Crystal record: SnGePb4 (P3m1)

This crystal was built from SnGeSi4 (P3m1; itself made from Si by substitution) by replacing Si by Pb.

How was it computed?
Structure relaxed by r2SCAN in our DFT code. Relaxed separately: the machine-learned potential PET-MAD-S 1.6, LAK (VASP) and PBEsol (VASP).

Computing times, on virtual CPUs of a shared Intel Xeon (Granite Rapids) server
Method | k-points | One run
r2SCAN (our DFT code) | 9×9×3 | 2.3 min on 1 CPU
r2SCAN (GPAW) | 9×9×3 | not given
PBEsol (VASP) | 9×9×3 | not given
LAK (VASP) | 9×9×3 | not given
PET-MAD-S 1.6 | n/a | under 1 s on 1 CPU
One run is the wall time to compute the 6-atom cell from scratch, at fixed geometry with those k-points, plus any analysis of its bands, orbitals and charges, which differs between methods.

A machine-learned potential finds that this structure, once disturbed, distorts and gains at least 138 meV per atom. The density of states is a broadened average over interpolated bands, and can be 20% or more from the value at the Fermi level itself.

Where are the atoms?
The crystal is trigonal (P3m1). Its primitive cell in fractional coordinates:
a, b, c = 4.714, 4.714, 11.705 Å; α, β, γ = 90°, 90°, 120°
Pb 0 0 0.2486
Pb 0.3333 0.6667 0.1473
Pb 0 0 0.5047
Pb 0.6667 0.3333 0.8438
Ge 0.3333 0.6667 0.9138
Sn 0.6667 0.3333 0.5919

What does the calculation predict?
Formation energy (eV/atom): r2SCAN gives 0.190, PET-MAD-S 1.6 gives 0.195, LAK gives 0.130, PBEsol gives 0.281
Volume per atom (Å³): r2SCAN gives 37.54, PET-MAD-S 1.6 gives 37.26, LAK gives 41.03, PBEsol gives 37.00
Bulk modulus (GPa): r2SCAN gives 34, PET-MAD-S 1.6 gives 38
Density of states at E_F (states/eV per atom): r2SCAN gives 0.20, LAK gives 0.23, PBEsol gives 0.22
Shear modulus (GPa): r2SCAN gives 15, PET-MAD-S 1.6 gives 14
Debye temperature from elasticity (K): r2SCAN gives 138, PET-MAD-S 1.6 gives 138
Highest phonon at Γ (cm⁻¹): r2SCAN gives 167, PET-MAD-S 1.6 gives 180

It has no band gap in r2SCAN.

What is known of its stability?
At 0 K, r2SCAN finds no imaginary vibration at the zone centre. In r2SCAN it is unstable against its elements.